Relaxed structures: SnGe7

In SnGe7, one Sn atom in 4 was replaced by Al, Sb or Tl. All runs used one cell of 32 atoms, in which the atoms and the lattice relaxed.

Al substituting for Sn in SnGe7 (Amm2), 1 in 4, relaxed in r2SCAN:
{"group": "Imm2", "cell": {"a": 8.165, "b": 16.284, "c": 11.562}, "sites": [["Al", "2a", 0, 0, 0.0011], ["Ge", "2a", 0, 0, 0.5006], ["Ge", "2b", 0, 0.5, 0.5039], ["Ge", "4c", 0.2409, 0, 0.6303], ["Ge", "4c", 0.2474, 0, 0.1224], ["Ge", "4d", 0, 0.118, 0.8714], ["Ge", "4d", 0, 0.1252, 0.3751], ["Ge", "4d", 0, 0.2503, 0.5008], ["Ge", "4d", 0, 0.3748, 0.8635], ["Ge", "4d", 0, 0.376, 0.376], ["Ge", "8e", 0.2415, 0.2498, 0.6298], ["Ge", "8e", 0.2471, 0.1251, 0.7521], ["Ge", "8e", 0.2495, 0.1234, 0.2478], ["Sn", "2b", 0, 0.5, 0], ["Sn", "4d", 0, 0.2486, 0.9983]]}

Al substituting for Sn in SnGe7 (Amm2), 1 in 4, relaxed in PBE:
{"group": "Imm2", "cell": {"a": 8.283, "b": 16.524, "c": 11.725}, "sites": [["Al", "2a", 0, 0, 0.0013], ["Ge", "2a", 0, 0, 0.5004], ["Ge", "2b", 0, 0.5, 0.504], ["Ge", "4c", 0.2408, 0, 0.6303], ["Ge", "4c", 0.247, 0, 0.122], ["Ge", "4d", 0, 0.1177, 0.8719], ["Ge", "4d", 0, 0.1253, 0.375], ["Ge", "4d", 0, 0.2504, 0.5006], ["Ge", "4d", 0, 0.3749, 0.8636], ["Ge", "4d", 0, 0.3761, 0.3759], ["Ge", "8e", 0.2415, 0.2498, 0.6297], ["Ge", "8e", 0.2469, 0.1251, 0.7523], ["Ge", "8e", 0.2495, 0.1233, 0.2477], ["Sn", "2b", 0, 0.5, 0.0002], ["Sn", "4d", 0, 0.2486, 0.9982]]}

Sb substituting for Sn in SnGe7 (Amm2), 1 in 4, relaxed in r2SCAN:
{"group": "Imm2", "cell": {"a": 8.233, "b": 16.433, "c": 11.628}, "sites": [["Ge", "2a", 0, 0, 0.5004], ["Ge", "2b", 0, 0.5, 0.4969], ["Ge", "4c", 0.2356, 0.5, 0.6313], ["Ge", "4c", 0.2403, 0, 0.6285], ["Ge", "4d", 0, 0.1248, 0.3761], ["Ge", "4d", 0, 0.1272, 0.8646], ["Ge", "4d", 0, 0.2497, 0.5004], ["Ge", "4d", 0, 0.3742, 0.3755], ["Ge", "4d", 0, 0.3755, 0.8638], ["Ge", "8e", 0.2391, 0.2492, 0.6296], ["Ge", "8e", 0.2487, 0.1262, 0.25], ["Ge", "8e", 0.249, 0.376, 0.2499], ["Sb", "2a", 0, 0, 0.0004], ["Sn", "2b", 0, 0.5, 0.9999], ["Sn", "4d", 0, 0.2516, 0.0021]]}

Sb substituting for Sn in SnGe7 (Amm2), 1 in 4, relaxed in PBE:
{"group": "Imm2", "cell": {"a": 8.349, "b": 16.677, "c": 11.802}, "sites": [["Ge", "2a", 0, 0, 0.5004], ["Ge", "2b", 0, 0.5, 0.4968], ["Ge", "4c", 0.236, 0.5, 0.6314], ["Ge", "4c", 0.2405, 0, 0.6284], ["Ge", "4d", 0, 0.1248, 0.3762], ["Ge", "4d", 0, 0.1274, 0.8647], ["Ge", "4d", 0, 0.2496, 0.5004], ["Ge", "4d", 0, 0.3742, 0.3756], ["Ge", "4d", 0, 0.3755, 0.8637], ["Ge", "8e", 0.2392, 0.2491, 0.6296], ["Ge", "8e", 0.2484, 0.1263, 0.2499], ["Ge", "8e", 0.2488, 0.376, 0.2499], ["Sb", "2a", 0, 0, 0.0001], ["Sn", "2b", 0, 0.5, 0.9998], ["Sn", "4d", 0, 0.2517, 0.0022]]}

Tl substituting for Sn in SnGe7 (Amm2), 1 in 4, relaxed in r2SCAN:
{"group": "Imm2", "cell": {"a": 8.204, "b": 16.32, "c": 11.671}, "sites": [["Ge", "2a", 0, 0, 0.5007], ["Ge", "2b", 0, 0.5, 0.5026], ["Ge", "4c", 0.2404, 0.5, 0.6309], ["Ge", "4c", 0.2415, 0, 0.6289], ["Ge", "4d", 0, 0.1233, 0.8614], ["Ge", "4d", 0, 0.1252, 0.3757], ["Ge", "4d", 0, 0.2504, 0.5009], ["Ge", "4d", 0, 0.3736, 0.8674], ["Ge", "4d", 0, 0.3754, 0.3754], ["Ge", "8e", 0.2417, 0.2513, 0.6285], ["Ge", "8e", 0.2478, 0.3754, 0.7512], ["Ge", "8e", 0.25, 0.3742, 0.2487], ["Sn", "2b", 0, 0.5, 0.0001], ["Sn", "4d", 0, 0.2468, 0.9995], ["Tl", "2a", 0, 0, 0.0029]]}

Tl substituting for Sn in SnGe7 (Amm2), 1 in 4, relaxed in PBE:
{"group": "Imm2", "cell": {"a": 8.327, "b": 16.568, "c": 11.845}, "sites": [["Ge", "2a", 0, 0, 0.5007], ["Ge", "2b", 0, 0.5, 0.5024], ["Ge", "4c", 0.2401, 0.5, 0.6311], ["Ge", "4c", 0.2415, 0, 0.6289], ["Ge", "4d", 0, 0.1232, 0.8614], ["Ge", "4d", 0, 0.1252, 0.3758], ["Ge", "4d", 0, 0.2505, 0.5008], ["Ge", "4d", 0, 0.3735, 0.8677], ["Ge", "4d", 0, 0.3754, 0.3753], ["Ge", "8e", 0.2418, 0.2514, 0.6283], ["Ge", "8e", 0.2478, 0.3754, 0.7514], ["Ge", "8e", 0.2499, 0.3742, 0.2485], ["Sn", "2b", 0, 0.5, 0.0001], ["Sn", "4d", 0, 0.2467, 0.9994], ["Tl", "2a", 0, 0, 0.0032]]}
